Relaxed structures: LaYPdCu

In LaYPdCu, one Cu atom in 8 was replaced by Li, Ni or Ag. All runs used one cell of 32 atoms, in which the atoms and the lattice relaxed.

LaYPdCu (F-43m), relaxed in r2SCAN+rVV10:
{"group": "F-43m", "cell": {"a": 7.122}, "sites": [["Cu", "4c", 0.25, 0.25, 0.25], ["La", "4a", 0, 0, 0], ["Pd", "4d", 0.25, 0.25, 0.75], ["Y", "4b", 0, 0, 0.5]]}

LaYPdCu (F-43m), relaxed in HSE06:
{"group": "F-43m", "cell": {"a": 7.195}, "sites": [["Cu", "4c", 0.25, 0.25, 0.25], ["La", "4a", 0, 0, 0], ["Pd", "4d", 0.25, 0.25, 0.75], ["Y", "4b", 0, 0, 0.5]]}

Li substituting for Cu in LaYPdCu (F-43m), 1 in 8, relaxed in r2SCAN:
{"group": "F-43m", "cell": {"a": 14.356}, "sites": [["Cu", "4b", 0, 0, 0.5], ["Cu", "24g", 0.0005, 0.25, 0.75], ["La", "16e", 0.1235, 0.1235, 0.6235], ["La", "16e", 0.1272, 0.1272, 0.1272], ["Li", "4a", 0, 0, 0], ["Pd", "4c", 0.25, 0.25, 0.25], ["Pd", "4d", 0.25, 0.25, 0.75], ["Pd", "24f", 0, 0, 0.2425], ["Y", "16e", 0.1243, 0.1243, 0.3757], ["Y", "16e", 0.1287, 0.1287, 0.8713]]}

Li substituting for Cu in LaYPdCu (F-43m), 1 in 8, relaxed in PBEsol:
{"group": "F-43m", "cell": {"a": 14.169}, "sites": [["Cu", "4b", 0, 0, 0.5], ["Cu", "24g", 0.0005, 0.25, 0.75], ["La", "16e", 0.1235, 0.1235, 0.6235], ["La", "16e", 0.1274, 0.1274, 0.1274], ["Li", "4a", 0, 0, 0], ["Pd", "4c", 0.25, 0.25, 0.25], ["Pd", "4d", 0.25, 0.25, 0.75], ["Pd", "24f", 0, 0, 0.242], ["Y", "16e", 0.1243, 0.1243, 0.3757], ["Y", "16e", 0.1285, 0.1285, 0.8715]]}

Li substituting for Cu in LaYPdCu (F-43m), 1 in 8, relaxed in r2SCAN+rVV10:
{"group": "F-43m", "cell": {"a": 14.282}, "sites": [["Cu", "4b", 0, 0, 0.5], ["Cu", "24g", 0.0004, 0.25, 0.75], ["La", "16e", 0.1235, 0.1235, 0.6235], ["La", "16e", 0.1272, 0.1272, 0.1272], ["Li", "4a", 0, 0, 0], ["Pd", "4c", 0.25, 0.25, 0.25], ["Pd", "4d", 0.25, 0.25, 0.75], ["Pd", "24f", 0, 0, 0.2428], ["Y", "16e", 0.1243, 0.1243, 0.3757], ["Y", "16e", 0.1287, 0.1287, 0.8713]]}

Li substituting for Cu in LaYPdCu (F-43m), 1 in 8, relaxed in HSE06:
{"group": "F-43m", "cell": {"a": 14.423}, "sites": [["Cu", "4b", 0, 0, 0.5], ["Cu", "24g", 0.0006, 0.25, 0.75], ["La", "16e", 0.1237, 0.1237, 0.6237], ["La", "16e", 0.1267, 0.1267, 0.1267], ["Li", "4a", 0, 0, 0], ["Pd", "4c", 0.25, 0.25, 0.25], ["Pd", "4d", 0.25, 0.25, 0.75], ["Pd", "24f", 0, 0, 0.2435], ["Y", "16e", 0.1246, 0.1246, 0.3754], ["Y", "16e", 0.1282, 0.1282, 0.8718]]}

Ni substituting for Cu in LaYPdCu (F-43m), 1 in 8, relaxed in r2SCAN:
{"group": "F-43m", "cell": {"a": 14.294}, "sites": [["Cu", "4b", 0, 0, 0.5], ["Cu", "24g", 0.0003, 0.25, 0.25], ["La", "16e", 0.1233, 0.1233, 0.1233], ["La", "16e", 0.1258, 0.1258, 0.6258], ["Ni", "4a", 0, 0, 0], ["Pd", "4c", 0.25, 0.25, 0.25], ["Pd", "4d", 0.25, 0.25, 0.75], ["Pd", "24f", 0, 0, 0.2528], ["Y", "16e", 0.1228, 0.1228, 0.8772], ["Y", "16e", 0.1257, 0.1257, 0.3743]]}

Ni substituting for Cu in LaYPdCu (F-43m), 1 in 8, relaxed in PBEsol:
{"group": "F-43m", "cell": {"a": 14.112}, "sites": [["Cu", "4b", 0, 0, 0.5], ["Cu", "24g", 0.0004, 0.25, 0.25], ["La", "16e", 0.123, 0.123, 0.123], ["La", "16e", 0.1259, 0.1259, 0.6259], ["Ni", "4a", 0, 0, 0], ["Pd", "4c", 0.25, 0.25, 0.25], ["Pd", "4d", 0.25, 0.25, 0.75], ["Pd", "24f", 0, 0, 0.2537], ["Y", "16e", 0.1228, 0.1228, 0.8772], ["Y", "16e", 0.1258, 0.1258, 0.3742]]}

Ni substituting for Cu in LaYPdCu (F-43m), 1 in 8, relaxed in r2SCAN+rVV10:
{"group": "F-43m", "cell": {"a": 14.221}, "sites": [["Cu", "4b", 0, 0, 0.5], ["Cu", "24g", 0.0003, 0.25, 0.25], ["La", "16e", 0.1233, 0.1233, 0.1233], ["La", "16e", 0.1258, 0.1258, 0.6258], ["Ni", "4a", 0, 0, 0], ["Pd", "4c", 0.25, 0.25, 0.25], ["Pd", "4d", 0.25, 0.25, 0.75], ["Pd", "24f", 0, 0, 0.2529], ["Y", "16e", 0.1229, 0.1229, 0.8771], ["Y", "16e", 0.1257, 0.1257, 0.3743]]}

Ni substituting for Cu in LaYPdCu (F-43m), 1 in 8, relaxed in HSE06:
{"group": "F-43m", "cell": {"a": 14.361}, "sites": [["Cu", "4b", 0, 0, 0.5], ["Cu", "24g", 0.0004, 0.25, 0.25], ["La", "16e", 0.1233, 0.1233, 0.1233], ["La", "16e", 0.126, 0.126, 0.626], ["Ni", "4a", 0, 0, 0], ["Pd", "4c", 0.25, 0.25, 0.25], ["Pd", "4d", 0.25, 0.25, 0.75], ["Pd", "24f", 0, 0, 0.253], ["Y", "16e", 0.1221, 0.1221, 0.8779], ["Y", "16e", 0.1256, 0.1256, 0.3744]]}

Ag substituting for Cu in LaYPdCu (F-43m), 1 in 8, relaxed in r2SCAN:
{"group": "F-43m", "cell": {"a": 14.357}, "sites": [["Ag", "4a", 0, 0, 0], ["Cu", "4b", 0, 0, 0.5], ["Cu", "24g", 0.0009, 0.25, 0.75], ["La", "16e", 0.1243, 0.1243, 0.6243], ["La", "16e", 0.1273, 0.1273, 0.1273], ["Pd", "4c", 0.25, 0.25, 0.25], ["Pd", "4d", 0.25, 0.25, 0.75], ["Pd", "24f", 0, 0, 0.2485], ["Y", "16e", 0.1241, 0.1241, 0.3759], ["Y", "16e", 0.127, 0.127, 0.873]]}

Ag substituting for Cu in LaYPdCu (F-43m), 1 in 8, relaxed in PBEsol:
{"group": "F-43m", "cell": {"a": 14.173}, "sites": [["Ag", "4a", 0, 0, 0], ["Cu", "4b", 0, 0, 0.5], ["Cu", "24g", 0.001, 0.25, 0.75], ["La", "16e", 0.1242, 0.1242, 0.6242], ["La", "16e", 0.1274, 0.1274, 0.1274], ["Pd", "4c", 0.25, 0.25, 0.25], ["Pd", "4d", 0.25, 0.25, 0.75], ["Pd", "24f", 0, 0, 0.2481], ["Y", "16e", 0.1242, 0.1242, 0.3758], ["Y", "16e", 0.127, 0.127, 0.873]]}

Ag substituting for Cu in LaYPdCu (F-43m), 1 in 8, relaxed in r2SCAN+rVV10:
{"group": "F-43m", "cell": {"a": 14.282}, "sites": [["Ag", "4a", 0, 0, 0], ["Cu", "4b", 0, 0, 0.5], ["Cu", "24g", 0.0009, 0.25, 0.75], ["La", "16e", 0.1242, 0.1242, 0.6242], ["La", "16e", 0.1273, 0.1273, 0.1273], ["Pd", "4c", 0.25, 0.25, 0.25], ["Pd", "4d", 0.25, 0.25, 0.75], ["Pd", "24f", 0, 0, 0.2483], ["Y", "16e", 0.1242, 0.1242, 0.3758], ["Y", "16e", 0.127, 0.127, 0.873]]}

Ag substituting for Cu in LaYPdCu (F-43m), 1 in 8, relaxed in HSE06:
{"group": "F-43m", "cell": {"a": 14.427}, "sites": [["Ag", "4a", 0, 0, 0], ["Cu", "4b", 0, 0, 0.5], ["Cu", "24g", 0.0007, 0.25, 0.75], ["La", "16e", 0.1244, 0.1244, 0.6244], ["La", "16e", 0.127, 0.127, 0.127], ["Pd", "4c", 0.25, 0.25, 0.25], ["Pd", "4d", 0.25, 0.25, 0.75], ["Pd", "24f", 0, 0, 0.2489], ["Y", "16e", 0.1243, 0.1243, 0.3757], ["Y", "16e", 0.1268, 0.1268, 0.8732]]}
